Relaxed structures: Mo3Ge

In Mo3Ge, a fraction x of the Ge atoms was replaced by Ga. Every composition used one cell of 8 atoms with 2 of these sites, and the atoms and the lattice relaxed.

Mo3Ge (Pm-3n), relaxed in SCAN (GPAW):
{"group": "Pm-3n", "cell": {"a": 4.919}, "sites": [["Ge", "2a", 0, 0, 0], ["Mo", "6c", 0, 0.5, 0.25]]}

Mo3Ge (Pm-3n), relaxed in TM (VASP):
{"group": "Pm-3n", "cell": {"a": 4.931}, "sites": [["Ge", "2a", 0, 0, 0], ["Mo", "6c", 0, 0.5, 0.25]]}

Mo6GaGe (Pm-3), relaxed in PBEsol (VASP):
{"group": "Pm-3", "cell": {"a": 4.912}, "sites": [["Ga", "1a", 0, 0, 0], ["Ge", "1b", 0.5, 0.5, 0.5], ["Mo", "6f", 0, 0.5, 0.2503]]}

Mo6GaGe (Pm-3), relaxed in LDA (ABINIT):
{"group": "Pm-3", "cell": {"a": 4.879}, "sites": [["Ga", "1a", 0, 0, 0], ["Ge", "1b", 0.5, 0.5, 0.5], ["Mo", "6f", 0, 0.5, 0.2503]]}

Mo6GaGe (Pm-3), relaxed in SCAN (GPAW):
{"group": "Pm-3", "cell": {"a": 4.923}, "sites": [["Ga", "1a", 0, 0, 0], ["Ge", "1b", 0.5, 0.5, 0.5], ["Mo", "6f", 0, 0.5, 0.2504]]}

Mo6GaGe (Pm-3), relaxed in TM (VASP):
{"group": "Pm-3", "cell": {"a": 4.934}, "sites": [["Ga", "1a", 0, 0, 0], ["Ge", "1b", 0.5, 0.5, 0.5], ["Mo", "6f", 0, 0.5, 0.2504]]}

Mo3Ga (Pm-3n), relaxed in r2SCAN (VASP):
{"group": "Pm-3n", "cell": {"a": 4.944}, "sites": [["Ga", "2a", 0, 0, 0], ["Mo", "6c", 0, 0.5, 0.25]]}

Mo3Ga (Pm-3n), relaxed in LDA (ABINIT):
{"group": "Pm-3n", "cell": {"a": 4.88}, "sites": [["Ga", "2a", 0, 0, 0], ["Mo", "6c", 0, 0.5, 0.25]]}

Mo3Ga (Pm-3n), relaxed in SCAN (GPAW):
{"group": "Pm-3n", "cell": {"a": 4.927}, "sites": [["Ga", "2a", 0, 0, 0], ["Mo", "6c", 0, 0.5, 0.25]]}

Mo3Ga (Pm-3n), relaxed in TM (VASP):
{"group": "Pm-3n", "cell": {"a": 4.936}, "sites": [["Ga", "2a", 0, 0, 0], ["Mo", "6c", 0, 0.5, 0.25]]}
